Relaxed structures: Sr2TiO4

Shear strain was applied to Sr2TiO4 between [001] and [110]. The strain is the decrease of the right angle between them, in hundredths of a radian. Only the atoms relaxed in the strained cells.

Sr2TiO4 (I4/mmm), relaxed in LAK (VASP):
{"group": "I4/mmm", "cell": {"a": 3.923, "c": 12.708}, "sites": [["O", "4c", 0, 0.5, 0], ["O", "4e", 0, 0, 0.158], ["Sr", "4e", 0, 0, 0.3543], ["Ti", "2a", 0, 0, 0]]}

Sr2TiO4 (I4/mmm), relaxed in vdW-DF-C09 (SIESTA):
{"group": "I4/mmm", "cell": {"a": 3.866, "c": 12.552}, "sites": [["O", "4c", 0, 0.5, 0], ["O", "4e", 0, 0, 0.1584], ["Sr", "4e", 0, 0, 0.3548], ["Ti", "2a", 0, 0, 0]]}

Sr2TiO4 (I4/mmm), +0.75% shear strain between [001] and [110], relaxed in r2SCAN (VASP):
{"group": "C2/m", "cell": {"a": 5.508, "b": 5.508, "c": 6.862, "beta": 113.23}, "sites": [["O", "4e", 0.25, 0.25, 0], ["O", "4i", 0.1562, 0, 0.3157], ["Sr", "4i", 0.1446, 0.5, 0.2907], ["Ti", "2a", 0, 0, 0]]}

Sr2TiO4 (I4/mmm), +0.75% shear strain between [001] and [110], relaxed in PBEsol (VASP):
{"group": "C2/m", "cell": {"a": 5.481, "b": 5.481, "c": 6.815, "beta": 113.28}, "sites": [["O", "4e", 0.25, 0.25, 0], ["O", "4i", 0.1567, 0, 0.3169], ["Sr", "4i", 0.1445, 0.5, 0.2904], ["Ti", "2a", 0, 0, 0]]}

Sr2TiO4 (I4/mmm), +0.75% shear strain between [001] and [110], relaxed in vdW-DF-C09 (SIESTA):
{"group": "C2/m", "cell": {"a": 5.468, "b": 5.468, "c": 6.827, "beta": 113.18}, "sites": [["O", "4e", 0.25, 0.25, 0], ["O", "4i", 0.1567, 0, 0.3169], ["Sr", "4i", 0.1444, 0.5, 0.2904], ["Ti", "2a", 0, 0, 0]]}

Sr2TiO4 (I4/mmm), +1.5% shear strain between [001] and [110], relaxed in r2SCAN (VASP):
{"group": "C2/m", "cell": {"a": 5.508, "b": 5.508, "c": 6.843, "beta": 112.87}, "sites": [["O", "4e", 0.25, 0.25, 0], ["O", "4i", 0.1545, 0, 0.3157], ["Sr", "4i", 0.1439, 0.5, 0.2907], ["Ti", "2a", 0, 0, 0]]}

Sr2TiO4 (I4/mmm), +1.5% shear strain between [001] and [110], relaxed in PBEsol (VASP):
{"group": "C2/m", "cell": {"a": 5.481, "b": 5.481, "c": 6.797, "beta": 112.92}, "sites": [["O", "4e", 0.25, 0.25, 0], ["O", "4i", 0.155, 0, 0.3169], ["Sr", "4i", 0.1439, 0.5, 0.2904], ["Ti", "2a", 0, 0, 0]]}

Sr2TiO4 (I4/mmm), +1.5% shear strain between [001] and [110], relaxed in vdW-DF-C09 (SIESTA):
{"group": "C2/m", "cell": {"a": 5.468, "b": 5.468, "c": 6.808, "beta": 112.82}, "sites": [["O", "4e", 0.25, 0.25, 0], ["O", "4i", 0.1551, 0, 0.3169], ["Sr", "4i", 0.1435, 0.5, 0.2905], ["Ti", "2a", 0, 0, 0]]}

Sr2TiO4 (I4/mmm), +2.25% shear strain between [001] and [110], relaxed in r2SCAN (VASP):
{"group": "C2/m", "cell": {"a": 5.508, "b": 5.508, "c": 6.825, "beta": 112.5}, "sites": [["O", "4e", 0.25, 0.25, 0], ["O", "4i", 0.1528, 0, 0.3157], ["Sr", "4i", 0.1433, 0.5, 0.2907], ["Ti", "2a", 0, 0, 0]]}

Sr2TiO4 (I4/mmm), +2.25% shear strain between [001] and [110], relaxed in PBEsol (VASP):
{"group": "C2/m", "cell": {"a": 5.482, "b": 5.481, "c": 6.778, "beta": 112.56}, "sites": [["O", "4e", 0.25, 0.25, 0], ["O", "4i", 0.1534, 0, 0.3169], ["Sr", "4i", 0.1433, 0.5, 0.2904], ["Ti", "2a", 0, 0, 0]]}

Sr2TiO4 (I4/mmm), +2.25% shear strain between [001] and [110], relaxed in LAK (VASP):
{"group": "C2/m", "cell": {"a": 5.548, "b": 5.548, "c": 6.876, "beta": 112.5}, "sites": [["O", "4e", 0.25, 0.25, 0], ["O", "4i", 0.153, 0, 0.3159], ["Sr", "4i", 0.1437, 0.5, 0.2914], ["Ti", "2a", 0, 0, 0]]}

Sr2TiO4 (I4/mmm), +2.25% shear strain between [001] and [110], relaxed in vdW-DF-C09 (SIESTA):
{"group": "C2/m", "cell": {"a": 5.468, "b": 5.468, "c": 6.789, "beta": 112.45}, "sites": [["O", "4e", 0.25, 0.25, 0], ["O", "4i", 0.1535, 0, 0.3169], ["Sr", "4i", 0.1426, 0.5, 0.2905], ["Ti", "2a", 0, 0, 0]]}
